Relaxed structures: HfTa2C3

In HfTa2C3, every Hf atom was replaced by Al, Ti or Zr. Each began in the structure of HfTa2C3, and the atoms and the lattice relaxed within its symmetry.

TiTa2C3 (Cmcm), relaxed in PBEsol (VASP):
{"group": "Cmcm", "cell": {"a": 4.396, "b": 13.195, "c": 4.406}, "sites": [["C", "4c", 0, 0.0821, 0.75], ["C", "4c", 0, 0.2482, 0.25], ["C", "4c", 0, 0.4163, 0.75], ["Ta", "4c", 0, 0.2499, 0.75], ["Ta", "4c", 0, 0.4179, 0.25], ["Ti", "4c", 0, 0.0821, 0.25]]}

ZrTa2C3 (Cmcm), relaxed in PBEsol (VASP):
{"group": "Cmcm", "cell": {"a": 4.511, "b": 13.527, "c": 4.514}, "sites": [["C", "4c", 0, 0.087, 0.75], ["C", "4c", 0, 0.2523, 0.25], ["C", "4c", 0, 0.4161, 0.75], ["Ta", "4c", 0, 0.2504, 0.75], ["Ta", "4c", 0, 0.4162, 0.25], ["Zr", "4c", 0, 0.0839, 0.25]]}

AlTa2C3 (Cmcm), held on the lattice of HfTa2C3, relaxed in PBEsol (VASP):
{"group": "Cmcm", "cell": {"a": 4.489, "b": 13.466, "c": 4.496}, "sites": [["Al", "4c", 0, 0.0781, 0.25], ["C", "4c", 0, 0.0824, 0.75], ["C", "4c", 0, 0.2475, 0.25], ["C", "4c", 0, 0.4159, 0.75], ["Ta", "4c", 0, 0.2512, 0.75], ["Ta", "4c", 0, 0.418, 0.25]]}
